Crystal record: LaRhPt (Imma)

The starting structure is a calculated one from the Open Quantum Materials Database.

How was it computed?
Structure relaxed by r2SCAN in our DFT code. Relaxed separately: PBEsol (our DFT code).

Computing times, on virtual CPUs of a shared AMD EPYC server
Method | k-points | One run
r2SCAN (our DFT code) | 10×10×10 | 1.7 min on 1 CPU
PBEsol (our DFT code) | 10×10×10 | 76 s on 1 CPU
r2SCAN-L (VASP) | 10×10×10 | not given
r2SCAN+SOC (our DFT code) | 10×10×10 | 1.9 min on 6 CPUs
HSE06 (our DFT code) | 8×8×8 | 81 s on 8 CPUs
HSE12s (our DFT code) | 8×8×8 | 94 s on 8 CPUs
PBEsol+DMFT (w2dynamics) | 8×8×8 | not given
One run is the wall time to compute the 6-atom cell from scratch, at fixed geometry with those k-points, plus any analysis of its bands, orbitals and charges, which differs between methods. DMFT's k-points and times are for primitive cells, which can have fewer atoms, and one run covers its bands and all the iterations of its loop.

The plasma energy is the unscreened one, from the bands' slopes on the Fermi surface, which was sampled on a fine grid of its own, and not on the k-mesh. It is not the plasmon's energy, which is shifted by transitions between bands. Among metals that have been measured, Drude fits to optical data mostly come within 10% of such values for simple and noble metals. They are up to about 40% lower for transition metals and their compounds, and lower still for strongly correlated ones. The mean over directions is a root mean square. Spin-orbit coupling can matter with Pt: in tests on metals with 5d elements, it lowered the plasma energy by 5% typically and 17% at most. The resistivity is only the part that phonons cause in a perfect, ordered crystal, by the Boltzmann equation with harmonic phonons and no thermal expansion. In tests, half of 74 compounds measured 1.1 to 2 times r2SCAN's value, or 1.2 to 2.1 times PBEsol's, in part from their defects. A quarter measured more, carbides often several times as much, and a few about a third less than was computed. Spin-orbit coupling is left out, and can matter with Pt: in tests with Ta, W, Re, Ir and Pt, leaving it out put the resistivity 4 to 36% low. The mean over directions is the inverse of the mean conductivity, and is near a polycrystal's value.

Where are the atoms?
data_LaRhPt
_symmetry_space_group_name_H-M 'Imma'
_symmetry_Int_Tables_number 74
_cell_length_a 5.433
_cell_length_b 5.501
_cell_length_c 7.736
_cell_angle_alpha 90
_cell_angle_beta 90
_cell_angle_gamma 90
loop_
_atom_site_label
_atom_site_fract_x
_atom_site_fract_y
_atom_site_fract_z
Rh1 0 0 0
La1 0 0.25 0.6261
Pt1 0.25 0.25 0.25

What does the calculation predict?
Method | Formation energy (eV/atom) | Volume per atom (Å³) | Resistivity from phonons at 300 K (mean over directions), in μΩ cm | Drude plasma energy (mean over directions), in eV
r2SCAN | −0.977 | 19.27 | 40.1 | 3.92
PBEsol | −0.897 | 18.72 | 37.3 | 3.84

It has no band gap in r2SCAN. It has none in HSE06 or HSE12s either. Dynamical mean-field theory (PBEsol+DMFT in w2dynamics; U = 4.5 eV and J = 0.67 eV on Rh d; no 4f states) describes the paramagnet at 600 K. Such results depend on U and J. The paramagnet is a Fermi liquid. It has a mass enhancement of 1.1 and no large unscreened d moment.

What is known of its stability?
At 0 K, r2SCAN finds no imaginary vibration in a supercell of 48 atoms.